Relaxed structures: CaBaZr2O6

The crystal structure of CaBaZr2O6 was changed from P4/mmm to Amm2 or P4mm. The composition was held, and the atoms and the lattice relaxed within each structure's symmetry.

CaBaZr2O6 (Amm2), unstable to distortion according to a learned potential, relaxed in PBE (VASP):
{"group": "Amm2", "cell": {"a": 4.158, "b": 8.25, "c": 8.556}, "sites": [["Ba", "2a", 0, 0, 0.5089], ["Ca", "2a", 0, 0, 0.9457], ["O", "2b", 0.5, 0, 0.3097], ["O", "2b", 0.5, 0, 0.7402], ["O", "4d", 0, 0.2348, 0.7776], ["O", "4e", 0.5, 0.2081, 0.016], ["Zr", "4e", 0.5, 0.2429, 0.2502]]}
